Relaxed structures: InS

A uniaxial stress strained a sheet of InS along a shortest lattice vector. Positive strain is tensile. The atoms and the rest of the lattice relaxed, so that the only stress is the imposed one.

A sheet of InS, -2.4% uniaxial strain along a shortest lattice vector, relaxed in PBEsol (ABINIT):
4
Lattice="-1.8764 -3.3547 0 3.7527 0 0 0 0 18.1445" pbc="T T F"
S 1.876 -1.132 6.48
In 1.876 -3.341 7.684
In 1.876 -3.341 10.461
S 1.876 -1.132 11.665

A sheet of InS, -1.2% uniaxial strain along a shortest lattice vector, relaxed in PBEsol (ABINIT):
4
Lattice="-1.8994 -3.3426 0 3.7989 0 0 0 0 18.1445" pbc="T T F"
S 1.899 -1.121 6.487
In 1.899 -3.336 7.683
In 1.899 -3.336 10.462
S 1.899 -1.121 11.658

A sheet of InS, +1.2% uniaxial strain along a shortest lattice vector, relaxed in PBEsol (ABINIT):
4
Lattice="-1.9456 -3.3164 0 3.8911 0 0 0 0 18.1445" pbc="T T F"
S 1.946 -1.099 6.502
In 0 -0.007 7.681
In 0 -0.007 10.464
S 1.946 -1.099 11.643

A sheet of InS, +2.4% uniaxial strain along a shortest lattice vector, relaxed in PBEsol (ABINIT):
4
Lattice="-1.9686 -3.3038 0 3.9373 0 0 0 0 18.1445" pbc="T T F"
S 1.969 -1.089 6.51
In 0 -0.012 7.68
In 0 -0.012 10.464
S 1.969 -1.089 11.634

A sheet of InS, +2.4% uniaxial strain along a shortest lattice vector, other dimensions held, relaxed in PBEsol (ABINIT):
4
Lattice="-1.9686 -3.3299 0 3.9373 0 0 0 0 18.1445" pbc="T T F"
S 1.969 -1.101 6.519
In 0 -0.009 7.68
In 0 -0.009 10.465
S 1.969 -1.101 11.626
